Relaxed structures: YBa2Cu3O7

The amount of Cl in YBa2Cu3O7 was varied, by putting it in place of one O atom (site 2 of 4) in cells of 26 and 13 atoms. In each cell the atoms and the lattice relaxed.

YBa2Cu3O7 (Pmmm), relaxed in PBE (VASP):
{"group": "Pmmm", "cell": {"a": 3.847, "b": 3.931, "c": 11.822}, "sites": [["Ba", "2t", 0.5, 0.5, 0.1815], ["Cu", "1a", 0, 0, 0], ["Cu", "2q", 0, 0, 0.3543], ["O", "1e", 0, 0.5, 0], ["O", "2q", 0, 0, 0.1594], ["O", "2r", 0, 0.5, 0.3789], ["O", "2s", 0.5, 0, 0.3805], ["Y", "1h", 0.5, 0.5, 0.5]]}

Cl substituting for O (site 2 of 4) in YBa2Cu3O7 (Pmmm), 7.14% Cl, relaxed in PBE (VASP):
26
Lattice="-3.783 3.9605 0 -3.783 -3.9605 0 3.783 0 13.8031" pbc="T T T"
O -3.783 -1.98 0.383
Cu -3.821 0 0.44
Cu 0.038 0 0.44
O -3.783 1.98 0.383
O -3.842 0 2.323
O 0.059 0 2.323
Ba -1.892 -1.935 2.575
Ba -1.892 1.935 2.575
Cu -3.849 0 4.72
Cu 0.066 0 4.72
O -3.783 -1.98 4.864
O -1.892 0 4.927
O -3.783 1.98 4.864
O -5.675 0 5.471
Y -1.892 -1.826 6.36
Y -1.892 1.826 6.36
O 0 -1.98 7.736
O 0 1.98 7.736
O -1.892 0 7.757
Cu -3.723 0 8.207
Cu -0.06 0 8.207
Cl 1.892 0 9.464
Ba -1.892 -1.997 12.134
Ba -1.892 1.997 12.134
O -3.745 0 12.365
O -0.038 0 12.365

Cl substituting for O (site 2 of 4) in YBa2Cu3O7 (Pmmm), 14.3% Cl, relaxed in PBE (VASP):
13
Lattice="3.8223 0 0 0 4.0672 -0.1968 0 -0.6003 12.9729" pbc="T T T"
Cu 3.809 3.822 -0.09
O 3.809 1.792 0.05
O 3.809 3.915 1.777
Ba 1.898 1.897 2.229
O 3.809 2.004 4.367
Cu 3.809 -0.025 4.47
O 1.898 0.008 4.942
Y 1.898 2.103 5.991
O 3.809 2.306 7.084
Cl 1.898 0.269 8.378
Cu 3.809 2.934 8.864
O 3.809 3.116 10.84
Ba 1.898 1.125 11.175
